Computed properties of Pb2Hg2STe3 (R3m)

Pb2Hg2STe3 was modelled from Cd2Hg2STe3 (R3m; itself made from CdTe by substitution) by replacing Cd by Pb.

How was it computed?
Structure relaxed by PBEsol in the program VASP. Also run on that structure: the hybrid HSE06 (our DFT code) and the hybrid revPBE0+SOC (our DFT code). Relaxed separately: the machine-learned potential MACE-MPA-0.

Computing times, on virtual CPUs of a shared Intel Xeon server
Method | k-points | One run
PBEsol (VASP) | 10×10×10 | not given
r2SCAN (our DFT code) | 10×10×10 | 2.4 min on 2 CPUs
HSE06 (our DFT code) | 6×6×6 | 87 s on 12 CPUs
revPBE0+SOC (our DFT code) | 6×6×6 | 9 min on 16 CPUs
MACE-MPA-0 | n/a | under 1 s on 1 CPU
One run is the wall time to compute the 8-atom cell from scratch, at fixed geometry with those k-points, plus any analysis of its bands, orbitals and charges, which differs between methods.

A machine-learned potential finds that this structure, once disturbed, distorts and gains at least 72 meV per atom. The formation energy's elemental references include the S8 molecule. revPBE0 is a global hybrid on revPBE. revPBE0 typically makes a semiconductor's gap 0.6 eV too wide.

Where are the atoms?
The crystal is trigonal (R3m). Its primitive cell in JSON:
{"lattice_angstrom": [[4.4222, 0.0, 0.0], [-2.2111, -3.8298, 0.0], [0.0, 2.5532, -17.2552]], "species": ["S", "Pb", "Pb", "Te", "Te", "Te", "Hg", "Hg"], "fractional": [[0.0682, 0.1364, 0.2047], [0.0073, 0.0146, 0.022], [0.4996, 0.9993, 0.4989], [0.8016, 0.6033, 0.4049], [0.5664, 0.1328, 0.6992], [0.3091, 0.6181, 0.9272], [0.7443, 0.4887, 0.233], [0.2534, 0.5067, 0.7601]]}

What is known of its stability?
At 0 K, MACE-MPA-0 finds a vibration that is very soft or unstable.

What does the calculation predict?
Method | Band gap (eV) | Formation energy (eV/atom) | Volume per atom (Å³)
PBEsol | 0.00 | −0.092 | 36.53
HSE06 | 0.29 | n/a | n/a
revPBE0+SOC | 0.58 | n/a | n/a
MACE-MPA-0 | n/a | −0.176 | 39.45

It has no band gap in PBEsol.